Relaxed structures: CeBr3

Films of CeBr3 were cut with (0001), (10-10) or (10-11) faces. Each has the bulk's composition, and bare surfaces. The in-plane lattice was held at the bulk's, and all atoms relaxed.

The (0001) surface of CeBr3 (P63/m), 12.9 Å film, spin-polarized, relaxed in PBEsol:
24
Lattice="7.9738 0 0 -3.9869 6.9055 0 0 0 23.7271" pbc="T T F"
Br 1.208 2.83 6.182
Br -2.14 4.445 6.182
Br 0.932 6.536 6.182
Ce 3.987 2.302 6.794
Ce 0 4.604 8.373
Br 2.668 0.568 8.721
Br 6.148 2.027 8.721
Br 3.145 4.311 8.721
Br 0.859 2.706 10.735
Br -2.073 4.809 10.735
Br 1.214 6.296 10.735
Ce 3.987 2.302 10.894
Ce 0 4.604 12.833
Br 2.773 0.61 12.992
Br 6.059 2.097 12.992
Br 3.128 4.199 12.992
Br 0.842 2.594 15.006
Br -2.161 4.879 15.006
Br 1.319 6.338 15.006
Ce 3.987 2.302 15.355
Ce 0 4.604 16.933
Br 3.055 0.369 17.545
Br 6.127 2.461 17.545
Br 2.779 4.076 17.545

The (10-10) surface of CeBr3 (P63/m), 13.8 Å film, spin-polarized, relaxed in PBEsol:
16
Lattice="7.9738 0 0 0 4.2908 0 0 0 25.6046" pbc="T T F"
Br 3.077 1.073 6.502
Br 6.147 1.073 7.954
Ce 3.999 3.218 8.309
Br 0.922 3.218 8.544
Br 3.176 1.073 10.237
Ce 0.051 1.073 10.478
Br 5.929 3.218 10.729
Br 1.245 3.218 12.212
Br 6.728 1.073 13.393
Br 2.044 1.073 14.876
Ce 7.923 3.218 15.126
Br 4.798 3.218 15.367
Br 7.052 1.073 17.061
Ce 3.974 1.073 17.296
Br 1.827 3.218 17.651
Br 4.896 3.218 19.102
